Relaxed structures: InGa5As3Sb3

Biaxial strain was applied to InGa5As3Sb3 in the (0001) plane. Positive strain is tensile. Indices refer to the conventional cell of the ordered crystal (P3m1). The atoms and the rest of the lattice relaxed, so that the only stress is the imposed one.

InGa5As3Sb3 (P3m1), relaxed in r2SCAN (our DFT code):
{"group": "P3m1", "cell": {"a": 4.232, "c": 20.712}, "sites": [["As", "1a", 0, 0, 0.3675], ["As", "1b", "1/3", "2/3", 0.5405], ["As", "1c", "2/3", "1/3", 0.2132], ["Ga", "1a", 0, 0, 0.0044], ["Ga", "1b", "1/3", "2/3", 0.1778], ["Ga", "1b", "1/3", "2/3", 0.6585], ["Ga", "1c", "2/3", "1/3", 0.332], ["Ga", "1c", "2/3", "1/3", 0.8313], ["In", "1a", 0, 0, 0.4953], ["Sb", "1a", 0, 0, 0.8766], ["Sb", "1b", "1/3", "2/3", 0.0493], ["Sb", "1c", "2/3", "1/3", 0.7038]]}

InGa5As3Sb3 (P3m1), relaxed in PBEsol (our DFT code):
{"group": "P3m1", "cell": {"a": 4.22, "c": 20.644}, "sites": [["As", "1a", 0, 0, 0.3671], ["As", "1b", "1/3", "2/3", 0.5401], ["As", "1c", "2/3", "1/3", 0.213], ["Ga", "1a", 0, 0, 0.0047], ["Ga", "1b", "1/3", "2/3", 0.1785], ["Ga", "1b", "1/3", "2/3", 0.658], ["Ga", "1c", "2/3", "1/3", 0.3324], ["Ga", "1c", "2/3", "1/3", 0.8313], ["In", "1a", 0, 0, 0.4945], ["Sb", "1a", 0, 0, 0.8769], ["Sb", "1b", "1/3", "2/3", 0.0498], ["Sb", "1c", "2/3", "1/3", 0.7038]]}

InGa5As3Sb3 (P3m1), relaxed in N12 (VASP):
{"group": "P3m1", "cell": {"a": 4.219, "c": 20.643}, "sites": [["As", "1a", 0, 0, 0.3676], ["As", "1b", "1/3", "2/3", 0.5403], ["As", "1c", "2/3", "1/3", 0.213], ["Ga", "1a", 0, 0, 0.0044], ["Ga", "1b", "1/3", "2/3", 0.1782], ["Ga", "1b", "1/3", "2/3", 0.6582], ["Ga", "1c", "2/3", "1/3", 0.3322], ["Ga", "1c", "2/3", "1/3", 0.8311], ["In", "1a", 0, 0, 0.4951], ["Sb", "1a", 0, 0, 0.8766], ["Sb", "1b", "1/3", "2/3", 0.0495], ["Sb", "1c", "2/3", "1/3", 0.7037]]}

InGa5As3Sb3 (P3m1), relaxed in r2SCAN50 (our DFT code):
{"group": "P3m1", "cell": {"a": 4.178, "c": 20.52}, "sites": [["As", "1a", 0, 0, 0.3684], ["As", "1b", "1/3", "2/3", 0.5406], ["As", "1c", "2/3", "1/3", 0.2131], ["Ga", "1a", 0, 0, 0.0038], ["Ga", "1b", "1/3", "2/3", 0.1768], ["Ga", "1b", "1/3", "2/3", 0.6589], ["Ga", "1c", "2/3", "1/3", 0.3321], ["Ga", "1c", "2/3", "1/3", 0.8313], ["In", "1a", 0, 0, 0.4959], ["Sb", "1a", 0, 0, 0.8763], ["Sb", "1b", "1/3", "2/3", 0.0489], ["Sb", "1c", "2/3", "1/3", 0.7038]]}

InGa5As3Sb3 (P3m1), relaxed in HSE06 (VASP):
{"group": "P3m1", "cell": {"a": 4.231, "c": 20.688}, "sites": [["As", "1a", 0, 0, 0.3683], ["As", "1b", "1/3", "2/3", 0.5408], ["As", "1c", "2/3", "1/3", 0.2129], ["Ga", "1a", 0, 0, 0.0038], ["Ga", "1b", "1/3", "2/3", 0.1764], ["Ga", "1b", "1/3", "2/3", 0.6595], ["Ga", "1c", "2/3", "1/3", 0.3322], ["Ga", "1c", "2/3", "1/3", 0.8316], ["In", "1a", 0, 0, 0.4963], ["Sb", "1a", 0, 0, 0.8761], ["Sb", "1b", "1/3", "2/3", 0.0484], ["Sb", "1c", "2/3", "1/3", 0.7038]]}

InGa5As3Sb3 (P3m1), +0.8% biaxial strain in the (0001) plane, relaxed in r2SCAN (our DFT code):
{"group": "P3m1", "cell": {"a": 4.266, "c": 20.629}, "sites": [["As", "1a", 0, 0, 0.3673], ["As", "1b", "1/3", "2/3", 0.5402], ["As", "1c", "2/3", "1/3", 0.2129], ["Ga", "1a", 0, 0, 0.0047], ["Ga", "1b", "1/3", "2/3", 0.1781], ["Ga", "1b", "1/3", "2/3", 0.6587], ["Ga", "1c", "2/3", "1/3", 0.3323], ["Ga", "1c", "2/3", "1/3", 0.8316], ["In", "1a", 0, 0, 0.4956], ["Sb", "1a", 0, 0, 0.8763], ["Sb", "1b", "1/3", "2/3", 0.049], ["Sb", "1c", "2/3", "1/3", 0.7034]]}

InGa5As3Sb3 (P3m1), +0.8% biaxial strain in the (0001) plane, relaxed in PBEsol (our DFT code):
{"group": "P3m1", "cell": {"a": 4.254, "c": 20.563}, "sites": [["As", "1a", 0, 0, 0.3669], ["As", "1b", "1/3", "2/3", 0.5398], ["As", "1c", "2/3", "1/3", 0.2128], ["Ga", "1a", 0, 0, 0.005], ["Ga", "1b", "1/3", "2/3", 0.1787], ["Ga", "1b", "1/3", "2/3", 0.6583], ["Ga", "1c", "2/3", "1/3", 0.3326], ["Ga", "1c", "2/3", "1/3", 0.8316], ["In", "1a", 0, 0, 0.495], ["Sb", "1a", 0, 0, 0.8766], ["Sb", "1b", "1/3", "2/3", 0.0494], ["Sb", "1c", "2/3", "1/3", 0.7034]]}

InGa5As3Sb3 (P3m1), +0.8% biaxial strain in the (0001) plane, relaxed in N12 (VASP):
{"group": "P3m1", "cell": {"a": 4.252, "c": 20.568}, "sites": [["As", "1a", 0, 0, 0.3675], ["As", "1b", "1/3", "2/3", 0.54], ["As", "1c", "2/3", "1/3", 0.2128], ["Ga", "1a", 0, 0, 0.0048], ["Ga", "1b", "1/3", "2/3", 0.1784], ["Ga", "1b", "1/3", "2/3", 0.6585], ["Ga", "1c", "2/3", "1/3", 0.3325], ["Ga", "1c", "2/3", "1/3", 0.8313], ["In", "1a", 0, 0, 0.4955], ["Sb", "1a", 0, 0, 0.8763], ["Sb", "1b", "1/3", "2/3", 0.0492], ["Sb", "1c", "2/3", "1/3", 0.7033]]}

InGa5As3Sb3 (P3m1), +0.8% biaxial strain in the (0001) plane, relaxed in r2SCAN50 (our DFT code):
{"group": "P3m1", "cell": {"a": 4.212, "c": 20.447}, "sites": [["As", "1a", 0, 0, 0.3684], ["As", "1b", "1/3", "2/3", 0.5403], ["As", "1c", "2/3", "1/3", 0.213], ["Ga", "1a", 0, 0, 0.004], ["Ga", "1b", "1/3", "2/3", 0.1769], ["Ga", "1b", "1/3", "2/3", 0.6592], ["Ga", "1c", "2/3", "1/3", 0.3323], ["Ga", "1c", "2/3", "1/3", 0.8316], ["In", "1a", 0, 0, 0.4964], ["Sb", "1a", 0, 0, 0.876], ["Sb", "1b", "1/3", "2/3", 0.0485], ["Sb", "1c", "2/3", "1/3", 0.7035]]}

InGa5As3Sb3 (P3m1), +0.8% biaxial strain in the (0001) plane, relaxed in HSE06 (VASP):
{"group": "P3m1", "cell": {"a": 4.266, "c": 20.618}, "sites": [["As", "1a", 0, 0, 0.3682], ["As", "1b", "1/3", "2/3", 0.5405], ["As", "1c", "2/3", "1/3", 0.2128], ["Ga", "1a", 0, 0, 0.0041], ["Ga", "1b", "1/3", "2/3", 0.1765], ["Ga", "1b", "1/3", "2/3", 0.6597], ["Ga", "1c", "2/3", "1/3", 0.3325], ["Ga", "1c", "2/3", "1/3", 0.8318], ["In", "1a", 0, 0, 0.4967], ["Sb", "1a", 0, 0, 0.8758], ["Sb", "1b", "1/3", "2/3", 0.0481], ["Sb", "1c", "2/3", "1/3", 0.7035]]}

InGa5As3Sb3 (P3m1), +1.6% biaxial strain in the (0001) plane, relaxed in r2SCAN (our DFT code):
{"group": "P3m1", "cell": {"a": 4.3, "c": 20.545}, "sites": [["As", "1a", 0, 0, 0.367], ["As", "1b", "1/3", "2/3", 0.5398], ["As", "1c", "2/3", "1/3", 0.2127], ["Ga", "1a", 0, 0, 0.0051], ["Ga", "1b", "1/3", "2/3", 0.1784], ["Ga", "1b", "1/3", "2/3", 0.6589], ["Ga", "1c", "2/3", "1/3", 0.3326], ["Ga", "1c", "2/3", "1/3", 0.8319], ["In", "1a", 0, 0, 0.4959], ["Sb", "1a", 0, 0, 0.876], ["Sb", "1b", "1/3", "2/3", 0.0487], ["Sb", "1c", "2/3", "1/3", 0.7031]]}

InGa5As3Sb3 (P3m1), +1.6% biaxial strain in the (0001) plane, relaxed in PBEsol (our DFT code):
{"group": "P3m1", "cell": {"a": 4.287, "c": 20.47}, "sites": [["As", "1a", 0, 0, 0.3667], ["As", "1b", "1/3", "2/3", 0.5395], ["As", "1c", "2/3", "1/3", 0.2125], ["Ga", "1a", 0, 0, 0.0052], ["Ga", "1b", "1/3", "2/3", 0.1788], ["Ga", "1b", "1/3", "2/3", 0.6587], ["Ga", "1c", "2/3", "1/3", 0.3329], ["Ga", "1c", "2/3", "1/3", 0.8319], ["In", "1a", 0, 0, 0.4955], ["Sb", "1a", 0, 0, 0.8761], ["Sb", "1b", "1/3", "2/3", 0.0489], ["Sb", "1c", "2/3", "1/3", 0.7031]]}

InGa5As3Sb3 (P3m1), +1.6% biaxial strain in the (0001) plane, relaxed in N12 (VASP):
{"group": "P3m1", "cell": {"a": 4.286, "c": 20.485}, "sites": [["As", "1a", 0, 0, 0.3673], ["As", "1b", "1/3", "2/3", 0.5397], ["As", "1c", "2/3", "1/3", 0.2127], ["Ga", "1a", 0, 0, 0.005], ["Ga", "1b", "1/3", "2/3", 0.1785], ["Ga", "1b", "1/3", "2/3", 0.6587], ["Ga", "1c", "2/3", "1/3", 0.3329], ["Ga", "1c", "2/3", "1/3", 0.8316], ["In", "1a", 0, 0, 0.4959], ["Sb", "1a", 0, 0, 0.8759], ["Sb", "1b", "1/3", "2/3", 0.0488], ["Sb", "1c", "2/3", "1/3", 0.7029]]}

InGa5As3Sb3 (P3m1), +1.6% biaxial strain in the (0001) plane, relaxed in r2SCAN50 (our DFT code):
{"group": "P3m1", "cell": {"a": 4.245, "c": 20.377}, "sites": [["As", "1a", 0, 0, 0.3683], ["As", "1b", "1/3", "2/3", 0.5401], ["As", "1c", "2/3", "1/3", 0.2129], ["Ga", "1a", 0, 0, 0.0042], ["Ga", "1b", "1/3", "2/3", 0.1769], ["Ga", "1b", "1/3", "2/3", 0.6594], ["Ga", "1c", "2/3", "1/3", 0.3325], ["Ga", "1c", "2/3", "1/3", 0.8318], ["In", "1a", 0, 0, 0.4969], ["Sb", "1a", 0, 0, 0.8757], ["Sb", "1b", "1/3", "2/3", 0.0481], ["Sb", "1c", "2/3", "1/3", 0.7032]]}

InGa5As3Sb3 (P3m1), +1.6% biaxial strain in the (0001) plane, relaxed in HSE06 (VASP):
{"group": "P3m1", "cell": {"a": 4.3, "c": 20.552}, "sites": [["As", "1a", 0, 0, 0.368], ["As", "1b", "1/3", "2/3", 0.5401], ["As", "1c", "2/3", "1/3", 0.2126], ["Ga", "1a", 0, 0, 0.0044], ["Ga", "1b", "1/3", "2/3", 0.1769], ["Ga", "1b", "1/3", "2/3", 0.6597], ["Ga", "1c", "2/3", "1/3", 0.3328], ["Ga", "1c", "2/3", "1/3", 0.832], ["In", "1a", 0, 0, 0.497], ["Sb", "1a", 0, 0, 0.8755], ["Sb", "1b", "1/3", "2/3", 0.0478], ["Sb", "1c", "2/3", "1/3", 0.7031]]}

InGa5As3Sb3 (P3m1), +2.4% biaxial strain in the (0001) plane, relaxed in r2SCAN (our DFT code):
{"group": "P3m1", "cell": {"a": 4.334, "c": 20.468}, "sites": [["As", "1a", 0, 0, 0.3668], ["As", "1b", "1/3", "2/3", 0.5395], ["As", "1c", "2/3", "1/3", 0.2125], ["Ga", "1a", 0, 0, 0.0054], ["Ga", "1b", "1/3", "2/3", 0.1787], ["Ga", "1b", "1/3", "2/3", 0.6591], ["Ga", "1c", "2/3", "1/3", 0.3329], ["Ga", "1c", "2/3", "1/3", 0.8322], ["In", "1a", 0, 0, 0.4962], ["Sb", "1a", 0, 0, 0.8757], ["Sb", "1b", "1/3", "2/3", 0.0484], ["Sb", "1c", "2/3", "1/3", 0.7028]]}

InGa5As3Sb3 (P3m1), +2.4% biaxial strain in the (0001) plane, relaxed in PBEsol (our DFT code):
{"group": "P3m1", "cell": {"a": 4.321, "c": 20.377}, "sites": [["As", "1a", 0, 0, 0.3665], ["As", "1b", "1/3", "2/3", 0.5392], ["As", "1c", "2/3", "1/3", 0.2123], ["Ga", "1a", 0, 0, 0.0055], ["Ga", "1b", "1/3", "2/3", 0.1789], ["Ga", "1b", "1/3", "2/3", 0.6592], ["Ga", "1c", "2/3", "1/3", 0.3332], ["Ga", "1c", "2/3", "1/3", 0.8323], ["In", "1a", 0, 0, 0.496], ["Sb", "1a", 0, 0, 0.8757], ["Sb", "1b", "1/3", "2/3", 0.0485], ["Sb", "1c", "2/3", "1/3", 0.7027]]}

InGa5As3Sb3 (P3m1), +2.4% biaxial strain in the (0001) plane, relaxed in N12 (VASP):
{"group": "P3m1", "cell": {"a": 4.319, "c": 20.402}, "sites": [["As", "1a", 0, 0, 0.3672], ["As", "1b", "1/3", "2/3", 0.5394], ["As", "1c", "2/3", "1/3", 0.2126], ["Ga", "1a", 0, 0, 0.0053], ["Ga", "1b", "1/3", "2/3", 0.1787], ["Ga", "1b", "1/3", "2/3", 0.659], ["Ga", "1c", "2/3", "1/3", 0.3333], ["Ga", "1c", "2/3", "1/3", 0.8318], ["In", "1a", 0, 0, 0.4963], ["Sb", "1a", 0, 0, 0.8754], ["Sb", "1b", "1/3", "2/3", 0.0483], ["Sb", "1c", "2/3", "1/3", 0.7025]]}

InGa5As3Sb3 (P3m1), +2.4% biaxial strain in the (0001) plane, relaxed in r2SCAN50 (our DFT code):
{"group": "P3m1", "cell": {"a": 4.279, "c": 20.308}, "sites": [["As", "1a", 0, 0, 0.3682], ["As", "1b", "1/3", "2/3", 0.5398], ["As", "1c", "2/3", "1/3", 0.2127], ["Ga", "1a", 0, 0, 0.0045], ["Ga", "1b", "1/3", "2/3", 0.177], ["Ga", "1b", "1/3", "2/3", 0.6596], ["Ga", "1c", "2/3", "1/3", 0.3327], ["Ga", "1c", "2/3", "1/3", 0.832], ["In", "1a", 0, 0, 0.4972], ["Sb", "1a", 0, 0, 0.8755], ["Sb", "1b", "1/3", "2/3", 0.0479], ["Sb", "1c", "2/3", "1/3", 0.7029]]}

InGa5As3Sb3 (P3m1), +2.4% biaxial strain in the (0001) plane, relaxed in HSE06 (VASP):
{"group": "P3m1", "cell": {"a": 4.334, "c": 20.492}, "sites": [["As", "1a", 0, 0, 0.3679], ["As", "1b", "1/3", "2/3", 0.5399], ["As", "1c", "2/3", "1/3", 0.2125], ["Ga", "1a", 0, 0, 0.0046], ["Ga", "1b", "1/3", "2/3", 0.1772], ["Ga", "1b", "1/3", "2/3", 0.6598], ["Ga", "1c", "2/3", "1/3", 0.333], ["Ga", "1c", "2/3", "1/3", 0.8322], ["In", "1a", 0, 0, 0.4972], ["Sb", "1a", 0, 0, 0.8753], ["Sb", "1b", "1/3", "2/3", 0.0476], ["Sb", "1c", "2/3", "1/3", 0.7028]]}

InGa5As3Sb3 (P3m1), +2.4% biaxial strain in the (0001) plane, other dimensions held, relaxed in r2SCAN (our DFT code):
{"group": "P3m1", "cell": {"a": 4.334, "c": 20.712}, "sites": [["As", "1a", 0, 0, 0.3673], ["As", "1b", "1/3", "2/3", 0.5399], ["As", "1c", "2/3", "1/3", 0.2129], ["Ga", "1a", 0, 0, 0.0049], ["Ga", "1b", "1/3", "2/3", 0.1782], ["Ga", "1b", "1/3", "2/3", 0.6588], ["Ga", "1c", "2/3", "1/3", 0.3326], ["Ga", "1c", "2/3", "1/3", 0.8318], ["In", "1a", 0, 0, 0.4961], ["Sb", "1a", 0, 0, 0.8759], ["Sb", "1b", "1/3", "2/3", 0.0485], ["Sb", "1c", "2/3", "1/3", 0.703]]}

InGa5As3Sb3 (P3m1), +2.4% biaxial strain in the (0001) plane, other dimensions held, relaxed in PBEsol (our DFT code):
{"group": "P3m1", "cell": {"a": 4.321, "c": 20.644}, "sites": [["As", "1a", 0, 0, 0.3671], ["As", "1b", "1/3", "2/3", 0.5396], ["As", "1c", "2/3", "1/3", 0.2127], ["Ga", "1a", 0, 0, 0.0051], ["Ga", "1b", "1/3", "2/3", 0.1786], ["Ga", "1b", "1/3", "2/3", 0.6586], ["Ga", "1c", "2/3", "1/3", 0.3329], ["Ga", "1c", "2/3", "1/3", 0.8318], ["In", "1a", 0, 0, 0.4957], ["Sb", "1a", 0, 0, 0.876], ["Sb", "1b", "1/3", "2/3", 0.0488], ["Sb", "1c", "2/3", "1/3", 0.703]]}

InGa5As3Sb3 (P3m1), +2.4% biaxial strain in the (0001) plane, other dimensions held, relaxed in N12 (VASP):
{"group": "P3m1", "cell": {"a": 4.319, "c": 20.641}, "sites": [["As", "1a", 0, 0, 0.3677], ["As", "1b", "1/3", "2/3", 0.5397], ["As", "1c", "2/3", "1/3", 0.213], ["Ga", "1a", 0, 0, 0.005], ["Ga", "1b", "1/3", "2/3", 0.1785], ["Ga", "1b", "1/3", "2/3", 0.6585], ["Ga", "1c", "2/3", "1/3", 0.3331], ["Ga", "1c", "2/3", "1/3", 0.8314], ["In", "1a", 0, 0, 0.496], ["Sb", "1a", 0, 0, 0.8758], ["Sb", "1b", "1/3", "2/3", 0.0487], ["Sb", "1c", "2/3", "1/3", 0.7028]]}

InGa5As3Sb3 (P3m1), +2.4% biaxial strain in the (0001) plane, other dimensions held, relaxed in r2SCAN50 (our DFT code):
{"group": "P3m1", "cell": {"a": 4.279, "c": 20.523}, "sites": [["As", "1a", 0, 0, 0.3686], ["As", "1b", "1/3", "2/3", 0.5402], ["As", "1c", "2/3", "1/3", 0.2129], ["Ga", "1a", 0, 0, 0.0041], ["Ga", "1b", "1/3", "2/3", 0.1765], ["Ga", "1b", "1/3", "2/3", 0.6596], ["Ga", "1c", "2/3", "1/3", 0.3325], ["Ga", "1c", "2/3", "1/3", 0.8318], ["In", "1a", 0, 0, 0.4972], ["Sb", "1a", 0, 0, 0.8755], ["Sb", "1b", "1/3", "2/3", 0.0478], ["Sb", "1c", "2/3", "1/3", 0.7031]]}

InGa5As3Sb3 (P3m1), +2.4% biaxial strain in the (0001) plane, other dimensions held, relaxed in HSE06 (VASP):
{"group": "P3m1", "cell": {"a": 4.334, "c": 20.694}, "sites": [["As", "1a", 0, 0, 0.3684], ["As", "1b", "1/3", "2/3", 0.5403], ["As", "1c", "2/3", "1/3", 0.2126], ["Ga", "1a", 0, 0, 0.0043], ["Ga", "1b", "1/3", "2/3", 0.1767], ["Ga", "1b", "1/3", "2/3", 0.6598], ["Ga", "1c", "2/3", "1/3", 0.3328], ["Ga", "1c", "2/3", "1/3", 0.832], ["In", "1a", 0, 0, 0.4973], ["Sb", "1a", 0, 0, 0.8753], ["Sb", "1b", "1/3", "2/3", 0.0476], ["Sb", "1c", "2/3", "1/3", 0.7031]]}
